Crystal record: Hf2Zr2CN3 (Imm2)

The starting structure is that of HfN (Fm-3m), with 1/4 of the N replaced by C and 1/2 of the Hf replaced by Zr in one ordered arrangement.

VASP relaxed the cell in PBEsol, with PBE PAW potentials (C, N, Zr_sv, Hf_pv), a 520 eV cutoff, Gaussian smearing of 0.1 eV. A copy was also relaxed with the machine-learned potential PET-OMAD-S.

Computing times, on virtual CPUs of a shared server
Method | k-points | One run
PBEsol (VASP) | 11×11×11 | 2.9 min on 4 CPUs
r2SCAN (VASP) | 11×11×11 | 4.9 min on 12 CPUs
PET-OMAD-S | n/a | under 1 s on 1 CPU
One run is the wall time to compute the 8-atom cell from scratch, at fixed geometry with those k-points, plus any analysis of its bands, orbitals and charges, which differs between methods.

The density of states is a broadened average over interpolated bands, and can be 20% or more from the value at the Fermi level itself. The formation energy's elemental references include diamond-cubic C. The k-mesh alone can make changes of about 3% in the density of states, so its trend here is hardly resolved.

The crystal is orthorhombic (Imm2). Its primitive cell in extended XYZ format, in Å:
8
Lattice="4.5623 -2.2738 2.275 4.5623 2.2738 -2.275 -4.5623 2.2738 2.275" pbc="T T T"
C 0.027 2.274 0
N 2.318 0 0
N 6.816 0 0
N 4.526 2.274 0
Zr 0.002 0 0
Zr 2.312 0 2.275
Hf 4.561 0 0
Hf 2.25 2.274 0

Formation energy (eV/atom): PBEsol gives −1.769, PET-OMAD-S gives −1.760
Volume per atom (Å³): PBEsol gives 11.80, PET-OMAD-S gives 11.80
Bulk modulus (GPa): PET-OMAD-S gives 242
Density of states at E_F (states/eV per atom): PBEsol gives 0.27

It has no band gap in PBEsol, and the states at the Fermi level are mainly Zr d and Hf d.

At 0 K, PET-OMAD-S finds no imaginary vibration in a supercell of 64 atoms.